Relaxed structures: PbCd3SSe3

One point defect at a time was put into PbCd3SSe3: Pb-on-S antisite; Se vacancy (next to 3 Cd and 1 Pb); Se-on-Pb antisite. The perfect cell has 32 atoms. Its lattice was held, and the atoms relaxed.

PbCd3SSe3 (Pmm2), relaxed in r2SCAN:
{"group": "Pmm2", "cell": {"a": 4.342, "b": 9.093, "c": 6.136}, "sites": [["Cd", "1c", 0.5, 0, 0.4923], ["Cd", "2g", 0, 0.225, 0.0099], ["Pb", "1d", 0.5, 0.5, 0.5043], ["S", "1a", 0, 0, 0.2645], ["Se", "1b", 0, 0.5, 0.1903], ["Se", "2h", 0.5, 0.2248, 0.7643]]}

A neutral Pb-on-S antisite in PbCd3SSe3 (Pmm2), 32-atom cell, relaxed in r2SCAN:
32
Lattice="-8.685 0 -6.1365 8.685 0 -6.1365 0 -9.0932 6.1365" pbc="T T T"
Cd 2.845 -0.347 -9.444
Cd -2.107 -0.596 -8.774
S -4.468 -0.097 -7.747
Cd -4.495 -2.313 -6.388
Cd -0.84 -2.074 -6.418
Cd 4.273 -2.043 -6.267
Se -0.067 -4.643 -5.976
Cd -0.008 -7.401 -5.847
Se 1.826 -1.4 -5.276
Se -6.599 -2.391 -4.801
Se 6.39 -2.414 -4.679
Se 2.332 -7.163 -4.602
Se -2.623 -1.861 -4.502
Se -2.153 -7.578 -4.347
Pb 1.965 -4.332 -3.9
Pb -2.146 -4.657 -3.544
Pb 6.838 -4.595 -2.866
Pb -6.875 -4.403 -2.691
Se 0.046 -4.414 -1.673
S 0.088 0 -1.622
S 4.636 -8.989 -1.517
Se 4.4 -4.682 -1.496
Pb 0.746 -8.971 -1.436
Se -4.392 -4.49 -1.383
Cd -4.351 -6.987 -0.205
Cd -0.143 -2.165 -0.189
Cd 0.082 -6.612 -0.02
Cd 4.502 -6.937 0.076
Se -2.19 -6.727 1.432
Se 2.297 -6.538 1.634
Cd 2.196 -8.858 2.966
Cd -2.006 -8.818 3.076

A neutral Pb-on-S antisite in PbCd3SSe3 (Pmm2), 32-atom cell, relaxed in PBEsol:
32
Lattice="-8.6099 0 -6.1143 8.6099 0 -6.1143 0 -8.9684 6.1143" pbc="T T T"
Cd 2.827 -0.352 -9.412
Cd -2.089 -0.584 -8.741
S -4.428 -0.08 -7.725
Cd -4.461 -2.272 -6.378
Cd -0.868 -2.037 -6.404
Cd 4.231 -2.035 -6.242
Se -0.044 -4.58 -5.974
Cd -0.011 -7.313 -5.849
Se 1.797 -1.4 -5.264
Se -6.539 -2.372 -4.781
Se 6.339 -2.371 -4.662
Se 2.298 -7.065 -4.583
Se -2.623 -1.842 -4.485
Se -2.145 -7.477 -4.357
Pb 1.964 -4.256 -3.864
Pb -2.088 -4.601 -3.531
Pb 6.801 -4.511 -2.829
Pb -6.828 -4.339 -2.653
Se 0.076 -4.367 -1.641
S 0.092 -0.013 -1.631
S 4.591 -8.875 -1.51
Se 4.335 -4.612 -1.518
Pb 0.75 -8.839 -1.428
Se -4.32 -4.435 -1.399
Cd -4.321 -6.88 -0.195
Cd -0.139 -2.134 -0.178
Cd 0.07 -6.52 0.017
Cd 4.451 -6.83 0.064
Se -2.179 -6.623 1.444
Se 2.272 -6.444 1.625
Cd 2.181 -8.743 2.945
Cd -1.991 -8.696 3.071

A neutral Pb-on-S antisite in PbCd3SSe3 (Pmm2), 32-atom cell, relaxed in HSE06:
32
Lattice="-8.7005 0 -6.1751 8.7005 0 -6.1751 0 -9.0768 6.1751" pbc="T T T"
Cd 2.782 -0.307 -9.476
Cd -2.14 -0.572 -8.875
S -4.469 -0.088 -7.793
Cd -4.501 -2.293 -6.409
Cd -0.828 -2.077 -6.439
Cd 4.298 -2.04 -6.32
Se -0.063 -4.644 -6.01
Cd -0.005 -7.408 -5.904
Se 1.853 -1.397 -5.316
Se -6.596 -2.376 -4.811
Se 2.332 -7.144 -4.667
Se 6.413 -2.407 -4.721
Se -2.611 -1.878 -4.539
Se -2.162 -7.548 -4.417
Pb 1.934 -4.334 -3.929
Pb -2.12 -4.651 -3.554
Pb 6.833 -4.568 -2.881
Pb -6.865 -4.402 -2.721
Se 0.055 -4.429 -1.66
S 0.084 -0.02 -1.642
S 4.628 -8.977 -1.546
Se 4.409 -4.651 -1.51
Pb 0.722 -8.946 -1.401
Se -4.389 -4.483 -1.414
Cd -4.344 -6.962 -0.2
Cd -0.116 -2.178 -0.183
Cd 4.498 -6.921 0.044
Cd 0.076 -6.595 0.033
Se -2.199 -6.711 1.474
Se 2.314 -6.537 1.65
Cd 2.202 -8.858 2.99
Cd -2.024 -8.828 3.103

A neutral Se vacancy (next to 3 Cd and 1 Pb) in PbCd3SSe3 (Pmm2), 32-atom cell, relaxed in r2SCAN:
31
Lattice="-8.685 0 -6.1365 8.685 0 -6.1365 0 -9.0932 6.1365" pbc="T T T"
Cd -2.158 -0.054 -9.155
Cd 2.171 -0.076 -9.102
S -4.428 -0.039 -7.845
S 0.015 -0.065 -7.693
S 4.328 -0.065 -7.693
Se 0.125 -4.413 -7.046
Cd 0.08 -7.049 -6.226
Cd -4.264 -2.068 -6.229
Cd 0.593 -1.884 -5.816
Cd 3.75 -1.884 -5.816
Se -2.127 -7.041 -4.713
Se -6.514 -2.091 -4.722
Se -1.979 -2.093 -4.728
Se 6.321 -2.093 -4.728
Se 2.171 -7.028 -4.544
Pb 2.171 -4.393 -3.389
Cd 2.171 -0.293 -3.437
Pb -2.349 -4.519 -3.072
Pb 6.692 -4.519 -3.072
Cd -2.185 -0.054 -3.019
Pb -6.514 -4.544 -2.932
S 0.085 -0.039 -1.709
Se 0.036 -4.552 -1.434
Se 4.307 -4.552 -1.434
Se -4.468 -4.413 -0.91
Cd -4.423 -7.049 -0.089
Cd -0.015 -7.02 -0.114
Cd 4.358 -7.02 -0.114
Cd -0.079 -2.068 -0.092
Se -2.215 -7.041 1.423
Se 2.171 -7.048 1.412

A neutral Se vacancy (next to 3 Cd and 1 Pb) in PbCd3SSe3 (Pmm2), 32-atom cell, relaxed in PBEsol:
31
Lattice="-8.6099 0 -6.1143 8.6099 0 -6.1143 0 -8.9684 6.1143" pbc="T T T"
Cd -2.133 -0.057 -9.121
Cd 2.152 -0.088 -9.062
S -4.387 -0.044 -7.824
S 0.017 -0.064 -7.658
S 4.288 -0.064 -7.658
Se 0.113 -4.339 -6.988
Cd 0.081 -6.965 -6.206
Cd -4.229 -2.054 -6.216
Cd 0.596 -1.848 -5.776
Cd 3.709 -1.848 -5.776
Se -2.11 -6.935 -4.698
Se -6.457 -2.086 -4.704
Se -1.962 -2.078 -4.714
Se 6.267 -2.078 -4.714
Se 2.152 -6.951 -4.543
Pb 2.152 -4.307 -3.434
Cd 2.152 -0.285 -3.423
Pb -2.346 -4.46 -3.05
Pb 6.651 -4.46 -3.05
Cd -2.171 -0.057 -3.007
Pb -6.457 -4.481 -2.892
S 0.082 -0.044 -1.71
Se 0.043 -4.485 -1.456
Se 4.262 -4.485 -1.456
Se -4.418 -4.339 -0.874
Cd -4.386 -6.965 -0.091
Cd -0.012 -6.91 -0.118
Cd 4.317 -6.91 -0.118
Cd -0.076 -2.054 -0.102
Se -2.195 -6.935 1.417
Se 2.152 -6.925 1.411

A neutral Se-on-Pb antisite in PbCd3SSe3 (Pmm2), 32-atom cell, relaxed in r2SCAN:
{"group": "Fmm2", "cell": {"a": 17.37, "b": 18.186, "c": 12.273}, "sites": [["Cd", "8b", 0.25, 0.25, 0.1234], ["Cd", "8c", 0, 0.2232, 0.6182], ["Cd", "16e", 0.1182, 0.1308, 0.3537], ["Cd", "16e", 0.1253, 0.1515, 0.8824], ["Pb", "4a", 0, 0, 0.0856], ["Pb", "8d", 0.2232, 0, 0.6209], ["S", "16e", 0.1243, 0.2497, 0.7362], ["Se", "4a", 0, 0, 0.7249], ["Se", "8c", 0, 0.1111, 0.4832], ["Se", "8c", 0, 0.1545, 0.0015], ["Se", "8d", 0.111, 0, 0.8375], ["Se", "8d", 0.1347, 0, 0.2378], ["Se", "16e", 0.2437, 0.1335, 0.4887]]}

A neutral Se-on-Pb antisite in PbCd3SSe3 (Pmm2), 32-atom cell, relaxed in PBEsol:
{"group": "Fmm2", "cell": {"a": 17.22, "b": 17.937, "c": 12.229}, "sites": [["Cd", "8b", 0.25, 0.25, 0.123], ["Cd", "8c", 0, 0.2236, 0.6188], ["Cd", "16e", 0.1173, 0.1303, 0.3553], ["Cd", "16e", 0.126, 0.1522, 0.8809], ["Pb", "4a", 0, 0, 0.0825], ["Pb", "8d", 0.2241, 0, 0.6237], ["S", "16e", 0.1243, 0.249, 0.2358], ["Se", "4a", 0, 0, 0.7222], ["Se", "8c", 0, 0.1089, 0.4869], ["Se", "8c", 0, 0.1551, 0.9987], ["Se", "8d", 0.1114, 0, 0.8369], ["Se", "8d", 0.1324, 0, 0.2383], ["Se", "16e", 0.2435, 0.133, 0.4886]]}

A neutral Se-on-Pb antisite in PbCd3SSe3 (Pmm2), 32-atom cell, relaxed in HSE06:
{"group": "Fmm2", "cell": {"a": 17.401, "b": 18.154, "c": 12.35}, "sites": [["Cd", "8b", 0.25, 0.25, 0.1236], ["Cd", "8c", 0, 0.2257, 0.6186], ["Cd", "16e", 0.1186, 0.1313, 0.3558], ["Cd", "16e", 0.1251, 0.1512, 0.8815], ["Pb", "4a", 0, 0, 0.0879], ["Pb", "8d", 0.2263, 0, 0.6215], ["S", "16e", 0.1247, 0.2498, 0.7366], ["Se", "4a", 0, 0, 0.7215], ["Se", "8c", 0, 0.1136, 0.4835], ["Se", "8c", 0, 0.1533, 0.9998], ["Se", "8d", 0.1099, 0, 0.8329], ["Se", "8d", 0.1333, 0, 0.2397], ["Se", "16e", 0.2447, 0.1334, 0.4889]]}
